Ti3MoCu4 (R-3m)

This crystal was modelled from Ti3TaCo4 (R-3m) by replacing Ta by Mo, then replacing Co by Cu.

The geometry is from r2SCAN (VASP, 500 eV cutoff) under symmetry constraints. Values from PBEsol (VASP) and the machine-learned potential MACE-MPA-0 follow a separate relaxation.

Computing times, on virtual CPUs of a shared Intel Xeon server
Method | k-points | One run
r2SCAN (VASP) | 10×10×10 | 4.1 min on 8 CPUs
PBEsol (VASP) | 10×10×10 | 3.2 min on 2 CPUs
MACE-MPA-0 | n/a | under 1 s on 1 CPU
One run is the wall time to compute the 8-atom cell from scratch, at fixed geometry with those k-points, plus any analysis of its bands, orbitals and charges, which differs between methods.

A machine-learned potential finds that this structure, once disturbed, distorts and gains at least 64 meV per atom. The density of states is a broadened average over interpolated bands, and can be 20% or more from the value at the Fermi level itself.

Property | Method and value
Formation energy (eV/atom) | r2SCAN gives 0.047, PBEsol gives 0.044, MACE-MPA-0 gives 0.040
Volume per atom (Å³) | r2SCAN gives 14.07, PBEsol gives 13.77, MACE-MPA-0 gives 14.26
Density of states at E_F (states/eV per atom) | r2SCAN gives 0.94, PBEsol gives 0.99

It has no band gap in r2SCAN.

At 0 K, MACE-MPA-0 finds almost no stiffness against one strain. In r2SCAN it is unstable against its elements.

The crystal is trigonal (R-3m). Its primitive cell in extended XYZ format, in Å:
8
Lattice="2.149 3.7222 0 -2.149 3.7222 0 0 -2.4815 7.0343" pbc="T T T"
Ti 0 0 0
Ti 0 0 4.998
Ti 0 4.963 2.036
Cu 0 0 2.419
Cu 0 4.963 4.615
Cu 0 2.481 0.735
Cu 0 2.481 6.299
Mo 0 2.481 3.517